Crystal record: Li4MgN2 (R-3m)

This crystal was built from Li4ZnN2 (R-3m) by replacing Zn by Mg.

Method
We optimised the atoms and lattice with plane-wave r2SCAN in our DFT code, keeping the symmetry. We then ran the hybrid HSE06 (our DFT code) on the result. For comparison we relaxed it with PBEsol (Quantum ESPRESSO).

Computing times, on virtual CPUs of a shared Intel Xeon server
Method | k-points | One run
r2SCAN (our DFT code) | 12×12×12 | 2.4 min on 1 CPU
r2SCAN (VASP) | 12×12×12 | not given
PBEsol (Quantum ESPRESSO) | 12×12×12 | not given
MS1 (VASP) | 12×12×12 | not given
HSE06 (our DFT code) | 11×11×11 | 71 s on 8 CPUs
RPA@r2SCAN (VASP) | n/a | not given
One run is the wall time to compute the 7-atom cell from scratch, at fixed geometry with those k-points, plus any analysis of its bands, orbitals and charges, which differs between methods. The RPA's time for a cell covers about twenty starts of its program, on the primitive cell and several k-meshes, which count as one run.

Properties
Property | Method and value
Band gap (eV) | r2SCAN gives 0.59, HSE06 gives 1.10, PBEsol gives 0.28
Formation energy (eV/atom) | r2SCAN gives −0.440, PBEsol gives −0.421
Volume per atom (Å³) | r2SCAN gives 10.76, PBEsol gives 10.71
Harmonic-mean electron mass (m_e) | r2SCAN gives 0.193, HSE06 gives 0.229

In r2SCAN the gap is nearly direct; the valence edge is mainly N p. In VASP, r2SCAN gives a formation energy of −0.493 eV/atom. Local-orbital LDA in the program SIESTA disagrees on the formation energy, giving −0.701 eV/atom. The cohesive energies that follow leave out zero-point motion and spin-orbit coupling. Auxiliary-field quantum Monte Carlo (AFQMC, in our DFT code with VASP) gives a cohesive energy of 3.00 ± 0.05 eV/atom at the r2SCAN geometry, while PBEsol gives 3.16, r2SCAN gives 2.95, Hartree-Fock gives 1.46 and the RPA on Hartree-Fock's orbitals gives 2.63.

Stability
At 0 K, the machine-learned potential PET-OMat-S finds no imaginary vibration in a supercell of 28 atoms. The RPA's numerical error is about 5 meV per atom in a crystal with a clear gap and 15 in one without, or at times three times that, so it doesn't resolve smaller differences. In RPA@r2SCAN (VASP), at the r2SCAN geometry, this crystal's formation energy from the elements is −0.441 eV/atom.

Structure
data_Li4MgN2
_symmetry_space_group_name_H-M 'R-3m'
_symmetry_Int_Tables_number 166
_cell_length_a 3.613
_cell_length_b 3.613
_cell_length_c 19.987
_cell_angle_alpha 90
_cell_angle_beta 90
_cell_angle_gamma 120
loop_
_atom_site_label
_atom_site_fract_x
_atom_site_fract_y
_atom_site_fract_z
Li1 0 0 0.2012
Li2 0 0 0.4273
N1 0 0 0.0982
Mg1 0 0 0